Crystal record: Li4ZnCd3As4 (P-43m)

This crystal was built from LiCdAs (F-43m) by replacing 25% of the Cd by Zn in an ordered pattern.

How was it computed?
PBE: plane-wave DFT (GPAW), gave the structure
PBE+D3(BJ)+U: plane-wave DFT (VASP; U = 7.5 eV on Zn d), relaxed for itself

Computing times, on virtual CPUs of a shared server
Method | k-points | One run
PBE (GPAW) | 4×4×4 | 1.7 min on 2 CPUs
PBE+D3(BJ)+U (VASP) | 4×4×4 | not given
rSCAN (GPAW) | 4×4×4 | 5.7 min on 2 CPUs
One run is the wall time to compute the 12-atom cell from scratch, at fixed geometry with those k-points, plus any analysis of its bands, orbitals and charges, which differs between methods.

Where are the atoms?
The crystal is cubic (P-43m). Its primitive cell in JSON:
{"lattice_angstrom": [[0.0, 0.0, -6.2389], [0.0, -6.2389, 0.0], [-6.2389, 0.0, 0.0]], "species": ["Li", "Li", "Li", "Li", "As", "As", "As", "As", "Zn", "Cd", "Cd", "Cd"], "fractional": [[0.5, 0.5, 0.5], [0.5, 0.0, 0.0], [0.0, 0.5, 0.0], [0.0, 0.0, 0.5], [0.2408, 0.2408, 0.2408], [0.2408, 0.7592, 0.7592], [0.7592, 0.2408, 0.7592], [0.7592, 0.7592, 0.2408], [0.0, 0.0, 0.0], [0.0, 0.5, 0.5], [0.5, 0.0, 0.5], [0.5, 0.5, 0.0]]}

What does the calculation predict?
Property | Method and value
Band gap (eV) | PBE gives 0.04, PBE+D3(BJ)+U gives 0.37
Formation energy (eV/atom) | PBE gives −0.489
Volume per atom (Å³) | PBE gives 20.24, PBE+D3(BJ)+U gives 19.10
Bulk modulus (GPa) | PBE gives 46, PBE+D3(BJ)+U gives 56

The PBE gap is so narrow that the bands may be crossed or inverted.

What is known of its stability?
At 0 K, PBE finds no imaginary vibration at the zone centre. Its PBE energy of mixing from LiCdAs and LiZnAs in the F-43m structure is +5 meV/atom.